In2AlGa5P6Sb2 (Cm)

This crystal was modelled from InGa3As3Sb (P3m1; itself made from GaAs by substitution) by replacing As by P, then replacing 16.7% of the Ga by Al in an ordered pattern.

Structure relaxed by r2SCAN in the program VASP. Relaxed separately: PBEsol (VASP).

Computing times, on virtual CPUs of a shared Intel Xeon server
Method | k-points | One run
r2SCAN (VASP) | 6×6×6 | 3.5 min on 16 CPUs
PBEsol (VASP) | 6×6×6 | 3.4 min on 12 CPUs
One run is the wall time to compute the 16-atom cell from scratch, at fixed geometry with those k-points, plus any analysis of its bands, orbitals and charges, which differs between methods.

Spin-orbit coupling is left out of the properties listed below, though the crystal holds Sb. The formation energy's elemental references include orthorhombic P.

Property | Method and value
Band gap (eV) | r2SCAN gives 0.04, PBEsol gives 0.00
Formation energy (eV/atom) | r2SCAN gives −0.337, PBEsol gives −0.213
Volume per atom (Å³) | r2SCAN gives 23.73, PBEsol gives 23.50

The r2SCAN gap is so narrow that the bands may be crossed or inverted. The tight-binding model GFN1-xTB has no result, as it failed a test of convergence.

At 0 K, the machine-learned potential PET-OMAD-S finds no imaginary vibration in a supercell of 64 atoms. Its r2SCAN energy of mixing from InGa3P3Sb and InAl3P3Sb in the P3m1 structure is +14 meV/atom.

The crystal is monoclinic (Cm). Its primitive cell in fractional coordinates:
a, b, c = 4.048, 7.002, 13.99 Å; α, β, γ = 104.51°, 98.32°, 90°
Al 0.3688 0.0367 0.7375
Ga 0.8705 0.5362 0.741
Ga 0.5077 0.8404 0.0154
Ga 0.008 0.3412 0.0161
Ga 0.1241 0.7906 0.2481
Ga 0.624 0.2907 0.248
P 0.2812 0.9484 0.5624
P 0.7825 0.4496 0.565
P 0.6513 0.9847 0.3025
P 0.1515 0.4845 0.303
P 0.0351 0.7017 0.0702
P 0.5351 0.2015 0.0703
In 0.7468 0.0819 0.4936
In 0.2472 0.5794 0.4944
Sb 0.9094 0.2415 0.8187
Sb 0.4089 0.7431 0.8178